Relaxed structures: AlAs

One point defect at a time was put into AlAs: Al vacancy; As vacancy. The perfect cell has 54 atoms. Its lattice was held, and the atoms relaxed.

A neutral Al vacancy in AlAs (F-43m), 54-atom cell, spin-polarized, relaxed in r2SCAN (VASP):
{"group": "F-43m", "cell": {"a": 17.03}, "sites": [["Al", "16e", 0.1666, 0.1666, 0.3334], ["Al", "16e", 0.1667, 0.1667, 0.6667], ["Al", "24f", 0, 0, 0.3331], ["Al", "48h", 0.0002, 0.1654, 0.8346], ["As", "4d", 0.25, 0.25, 0.75], ["As", "16e", 0.0819, 0.0819, 0.0819], ["As", "16e", 0.0832, 0.0832, 0.4168], ["As", "24g", 0.0834, 0.25, 0.25], ["As", "48h", 0.0834, 0.0834, 0.7499]]}

A neutral Al vacancy in AlAs (F-43m), 54-atom cell, spin-polarized, relaxed in PBEsol (GPAW):
{"group": "F-43m", "cell": {"a": 17.055}, "sites": [["Al", "16e", 0.1666, 0.1666, 0.3334], ["Al", "16e", 0.1667, 0.1667, 0.6667], ["Al", "24f", 0, 0, 0.333], ["Al", "48h", 0.0005, 0.1646, 0.1646], ["As", "4d", 0.25, 0.25, 0.75], ["As", "16e", 0.0783, 0.0783, 0.0783], ["As", "16e", 0.0832, 0.0832, 0.4168], ["As", "24g", 0.0833, 0.25, 0.25], ["As", "48h", 0.0834, 0.0834, 0.7502]]}

A neutral As vacancy in AlAs (F-43m), 54-atom cell, spin-polarized, relaxed in r2SCAN (VASP):
{"group": "F-43m", "cell": {"a": 17.03}, "sites": [["Al", "4a", 0, 0, 0], ["Al", "16e", 0.1669, 0.1669, 0.3331], ["Al", "16e", 0.1726, 0.1726, 0.6726], ["Al", "24f", 0, 0, 0.3336], ["Al", "48h", 0.0002, 0.1666, 0.8334], ["As", "16e", 0.0833, 0.0833, 0.0833], ["As", "16e", 0.0835, 0.0835, 0.4165], ["As", "24g", 0.0832, 0.25, 0.25], ["As", "48h", 0.0849, 0.0849, 0.7499]]}

A neutral As vacancy in AlAs (F-43m), 54-atom cell, spin-polarized, relaxed in PBEsol (GPAW):
{"group": "F-43m", "cell": {"a": 17.055}, "sites": [["Al", "4a", 0, 0, 0], ["Al", "16e", 0.1669, 0.1669, 0.3331], ["Al", "16e", 0.1742, 0.1742, 0.6742], ["Al", "24f", 0, 0, 0.3336], ["Al", "48h", 0.0004, 0.1665, 0.8335], ["As", "16e", 0.0833, 0.0833, 0.0833], ["As", "16e", 0.0835, 0.0835, 0.4165], ["As", "24g", 0.083, 0.25, 0.25], ["As", "48h", 0.0854, 0.0854, 0.7496]]}
